Relaxed structures: Zn2InAl3O8

In Zn2InAl3O8, one O atom in 16 (site 1 of 8) was replaced by N or F. All runs used one cell of 28 atoms, in which the atoms and the lattice relaxed.

N substituting for O (site 1 of 8) in Zn2InAl3O8 (P1), 1 in 16, spin-polarized, relaxed in PBEsol (VASP):
28
Lattice="0.0011 6.3081 0.0008 0.6656 3.1535 -5.4545 -8.5626 -1.5785 0.0562" pbc="T T T"
O -4.838 4.729 -5.098
O -4.845 7.884 -5.083
Zn -2.251 4.732 -4.821
O -0.294 4.731 -4.802
N -0.32 7.883 -4.849
Zn -2.234 7.881 -4.74
O -6.98 1.566 -3.656
O -6.976 4.741 -3.664
Al -5.098 1.57 -3.291
Al -5.081 4.736 -3.301
O -3.195 4.735 -3.066
O -3.227 1.571 -3.034
In -8.096 3.155 -2.684
In -8.107 6.306 -2.67
O -5.284 3.159 -2.381
O -5.292 6.301 -2.357
Zn -2.623 3.16 -2.035
Zn -2.621 6.3 -2.023
O -0.685 3.156 -1.773
O -0.683 6.306 -1.77
O -7.324 3.155 -0.652
O -7.361 -0.002 -0.62
Al -5.447 -0.007 -0.523
Al -5.447 3.159 -0.537
O -3.556 -0.016 -0.322
O -3.559 3.168 -0.333
Al -8.457 1.576 0.044
Al -8.455 4.729 0.047

F substituting for O (site 1 of 8) in Zn2InAl3O8 (P1), 1 in 16, relaxed in PBEsol (VASP):
28
Lattice="-0.028 6.3674 0.0128 0.6419 3.1696 -5.4981 -8.5593 -1.554 0.0382" pbc="T T T"
O -4.891 4.767 -5.15
O -4.859 7.961 -5.124
Zn -2.255 4.793 -4.858
O -0.277 4.761 -4.867
F -0.452 8.189 -4.897
Zn -2.547 7.966 -4.829
O -7.012 1.593 -3.726
O -7.042 4.816 -3.736
Al -5.145 1.607 -3.318
Al -5.124 4.788 -3.333
O -3.239 4.782 -3.096
O -3.269 1.623 -3.032
In -8.137 3.201 -2.702
In -8.126 6.379 -2.683
O -5.381 3.209 -2.388
O -5.352 6.369 -2.392
Zn -2.598 3.213 -2.054
Zn -2.617 6.375 -2.08
O -0.654 3.165 -1.694
O -0.678 6.345 -1.729
O -7.291 -0.019 -0.623
Al -5.393 0.018 -0.554
O -7.397 3.192 -0.559
Al -5.481 3.193 -0.534
O -3.537 0.044 -0.375
O -3.58 3.191 -0.359
Al -8.38 -1.506 0.013
Al -8.284 1.472 -0.007
